Relaxed structures: N

In pure N, every N atom was replaced by P or As. Each began in the structure of N, and the atoms and the lattice relaxed within its symmetry.

N (P42/mnm), relaxed in SCAN+rVV10 (VASP):
{"group": "P4_2/mnm", "cell": {"a": 3.816, "c": 4.97}, "sites": [["N", "4f", 0.1024, 0.1024, 0]]}

P (P42/mnm), unstable to distortion according to a learned potential, relaxed in LDA (Quantum ESPRESSO):
{"group": "P4_2/mnm", "cell": {"a": 3.4, "c": 5.514}, "sites": [["P", "4f", 0.2194, 0.2194, 0]]}

P (P42/mnm), unstable to distortion according to a learned potential, relaxed in SCAN+rVV10 (VASP):
{"group": "P4_2/mnm", "cell": {"a": 3.53, "c": 5.981}, "sites": [["P", "4f", 0.2052, 0.2052, 0]]}

As (P42/mnm), unstable to distortion according to a learned potential, relaxed in rev-vdW-DF2 (VASP) (doubtful):
{"group": "P4_2/mnm", "cell": {"a": 3.921, "c": 5.412}, "sites": [["As", "4f", 0.2203, 0.2203, 0]]}

As (P42/mnm), unstable to distortion according to a learned potential, relaxed in LDA (Quantum ESPRESSO):
{"group": "P4_2/mnm", "cell": {"a": 3.842, "c": 5.261}, "sites": [["As", "4f", 0.2231, 0.2231, 0]]}

As (P42/mnm), unstable to distortion according to a learned potential, relaxed in SCAN+rVV10 (VASP):
{"group": "P4_2/mnm", "cell": {"a": 3.86, "c": 5.324}, "sites": [["As", "4f", 0.221, 0.221, 0]]}
